Relaxed structures: KBiS2

One point defect at a time was put into KBiS2: Bi-on-S antisite; K vacancy; Bi vacancy. The perfect cell has 36 atoms. Its lattice was held, and the atoms relaxed.

KBiS2 (P-3m1), relaxed in r2SCAN (VASP):
{"group": "P-3m1", "cell": {"a": 4.096, "c": 7.59}, "sites": [["Bi", "1b", 0, 0, 0.5], ["K", "1a", 0, 0, 0], ["S", "2d", "1/3", "2/3", 0.2894]]}

A neutral Bi-on-S antisite in KBiS2 (P-3m1), 36-atom cell, spin-polarized, relaxed in r2SCAN (VASP):
{"group": "R3m", "cell": {"a": 12.288, "c": 22.771}, "sites": [["Bi", "3a", 0, 0, 0.973], ["Bi", "9b", 0.1072, 0.5536, 0.7229], ["Bi", "9b", 0.1102, 0.2204, 0.3908], ["Bi", "9b", 0.1111, 0.2222, 0.7221], ["K", "9b", 0.0889, 0.5445, 0.55], ["K", "9b", 0.1085, 0.5543, 0.2243], ["K", "9b", 0.1105, 0.5552, 0.8892], ["S", "3a", 0, 0, 0.3189], ["S", "3a", 0, 0, 0.6528], ["S", "9b", 0.2138, 0.1069, 0.4625], ["S", "9b", 0.2185, 0.1092, 0.1247], ["S", "9b", 0.2221, 0.4442, 0.4593], ["S", "18c", 0.0001, 0.3317, 0.3197]]}

A neutral Bi-on-S antisite in KBiS2 (P-3m1), 36-atom cell, spin-polarized, relaxed in PBEsol (GPAW):
{"group": "R3m", "cell": {"a": 12.166, "c": 22.568}, "sites": [["Bi", "3a", 0, 0, 0.9723], ["Bi", "9b", 0.1072, 0.5536, 0.7228], ["Bi", "9b", 0.1102, 0.2204, 0.3908], ["Bi", "9b", 0.111, 0.5555, 0.3889], ["K", "9b", 0.0887, 0.5444, 0.5499], ["K", "9b", 0.1084, 0.5542, 0.2243], ["K", "9b", 0.1105, 0.5553, 0.8891], ["S", "3a", 0, 0, 0.3185], ["S", "3a", 0, 0, 0.6523], ["S", "9b", 0.2139, 0.107, 0.4631], ["S", "9b", 0.2183, 0.1091, 0.1251], ["S", "9b", 0.2221, 0.4443, 0.4597], ["S", "18c", 0.002, 0.3353, 0.986]]}

A neutral K vacancy in KBiS2 (P-3m1), 36-atom cell, relaxed in r2SCAN (VASP):
{"group": "R-3m", "cell": {"a": 12.288, "c": 22.771}, "sites": [["Bi", "3b", 0, 0, 0.5], ["Bi", "6c", 0, 0, 0.163], ["Bi", "18g", 0, 0.3343, 0.5], ["K", "6c", 0, 0, 0.3322], ["K", "18f", 0, 0.3256, 0], ["S", "18h", 0.1096, 0.5548, 0.5683], ["S", "18h", 0.1108, 0.5554, 0.903], ["S", "18h", 0.1108, 0.2217, 0.5702]]}

A neutral K vacancy in KBiS2 (P-3m1), 36-atom cell, relaxed in PBEsol (GPAW):
{"group": "R-3m", "cell": {"a": 12.166, "c": 22.568}, "sites": [["Bi", "3b", 0, 0, 0.5], ["Bi", "6c", 0, 0, 0.1633], ["Bi", "18g", 0, 0.3343, 0.5], ["K", "6c", 0, 0, 0.3324], ["K", "18f", 0, 0.3257, 0], ["S", "18h", 0.1095, 0.5548, 0.5689], ["S", "18h", 0.1108, 0.2217, 0.5707], ["S", "18h", 0.1111, 0.2222, 0.2367]]}

A neutral Bi vacancy in KBiS2 (P-3m1), 36-atom cell, spin-polarized, relaxed in r2SCAN (VASP):
{"group": "R-3m", "cell": {"a": 12.288, "c": 22.771}, "sites": [["Bi", "6c", 0, 0, 0.3326], ["Bi", "18f", 0, 0.3254, 0], ["K", "3b", 0, 0, 0.5], ["K", "6c", 0, 0, 0.1513], ["K", "18g", 0, 0.3268, 0.5], ["S", "18h", 0.0953, 0.5477, 0.736], ["S", "18h", 0.1039, 0.552, 0.4054], ["S", "18h", 0.1085, 0.2169, 0.4009]]}

A neutral Bi vacancy in KBiS2 (P-3m1), 36-atom cell, spin-polarized, relaxed in PBEsol (GPAW) (doubtful):
{"group": "R-3m", "cell": {"a": 12.166, "c": 22.568}, "sites": [["Bi", "6c", 0, 0, 0.3318], ["Bi", "18f", 0, 0.3265, 0], ["K", "3b", 0, 0, 0.5], ["K", "6c", 0, 0, 0.1495], ["K", "18g", 0, 0.3271, 0.5], ["S", "18h", 0.0944, 0.5472, 0.7368], ["S", "18h", 0.1057, 0.5528, 0.4056], ["S", "18h", 0.1089, 0.2177, 0.4012]]}
